Relaxed structures: AlB7N8

In AlB7N8, every Al atom was replaced by Sc or In. Each began in the structure of AlB7N8, and the atoms and the lattice relaxed within its symmetry.

AlB7N8 (Imm2), unstable to distortion according to a learned potential, relaxed in PBE+D3(BJ) (VASP):
{"group": "Imm2", "cell": {"a": 2.577, "b": 25.984, "c": 4.532}, "sites": [["Al", "2a", 0, 0, 0.9792], ["B", "2b", 0, 0.5, 0.9875], ["B", "4d", 0, 0.1231, 0.672], ["B", "4d", 0, 0.25, 0.0009], ["B", "4d", 0, 0.3766, 0.6735], ["N", "2a", 0, 0, 0.6175], ["N", "2b", 0, 0.5, 0.6937], ["N", "4d", 0, 0.1238, 0.3399], ["N", "4d", 0, 0.25, 0.6681], ["N", "4d", 0, 0.377, 0.34]]}
